Relaxed structures: SrCu2Sb2

Films of SrCu2Sb2 with (100) faces were cut to different thicknesses. Each has the bulk's composition, and bare surfaces. Indices refer to the conventional cell of the ordered crystal (P4/nmm). The in-plane lattice was held at the bulk's, and all atoms relaxed.

SrCu2Sb2 (P4/nmm), relaxed in r2SCAN (VASP):
{"group": "P4/nmm", "origin": 2, "cell": {"a": 4.566, "c": 10.771}, "sites": [["Cu", "2a", 0.25, 0.75, 0], ["Cu", "2c", 0.25, 0.25, 0.3672], ["Sb", "2b", 0.25, 0.75, 0.5], ["Sb", "2c", 0.25, 0.25, 0.1288], ["Sr", "2c", 0.25, 0.25, 0.7637]]}

The (100) surface of SrCu2Sb2 (P4/nmm), 4.5 Å film, relaxed in r2SCAN (VASP):
10
Lattice="4.5661 0 0 0 10.7712 0 0 0 15.2619" pbc="T T F"
Sb 2.283 5.299 6.154
Sb 0 1.557 6.476
Sr 0 7.789 6.607
Cu 0 4.203 6.699
Cu 2.283 0.33 7.072
Cu 0 10.441 8.19
Cu 2.283 6.568 8.563
Sr 2.283 2.982 8.655
Sb 2.283 9.214 8.786
Sb 0 5.472 9.108

The (100) surface of SrCu2Sb2 (P4/nmm), 6.8 Å film, relaxed in r2SCAN (VASP):
15
Lattice="4.5661 0 0 0 10.7712 0 0 0 17.5238" pbc="T T F"
Sb 0 1.336 6.343
Sb 2.283 5.386 6.289
Cu 0 3.945 6.544
Sr 0 8.073 6.571
Cu 2.283 0.246 6.933
Cu 0 0.116 8.762
Sr 2.283 2.756 8.762
Sb 0 5.343 8.762
Cu 2.283 6.607 8.762
Sb 2.283 9.236 8.762
Cu 2.283 0.246 10.591
Cu 0 3.945 10.98
Sr 0 8.073 10.953
Sb 0 1.336 11.181
Sb 2.283 5.386 11.235

The (100) surface of SrCu2Sb2 (P4/nmm), 9.0 Å film, relaxed in r2SCAN (VASP):
20
Lattice="4.5661 0 0 0 10.7712 0 0 0 19.7857" pbc="T T F"
Sb 2.283 5.378 6.239
Sb 0 1.324 6.305
Cu 0 3.947 6.519
Sr 0 8.171 6.62
Cu 2.283 0.213 6.936
Cu 0 0.039 8.618
Cu 2.283 6.719 8.605
Sr 2.283 2.719 8.668
Sb 0 5.376 8.718
Sb 2.283 9.312 8.864
Sb 0 1.459 10.922
Sb 2.283 5.395 11.067
Sr 0 8.052 11.117
Cu 0 4.052 11.18
Cu 2.283 10.733 11.168
Cu 0 10.558 12.849
Sr 2.283 2.6 13.166
Cu 2.283 6.824 13.267
Sb 0 5.393 13.546
Sb 2.283 9.448 13.481
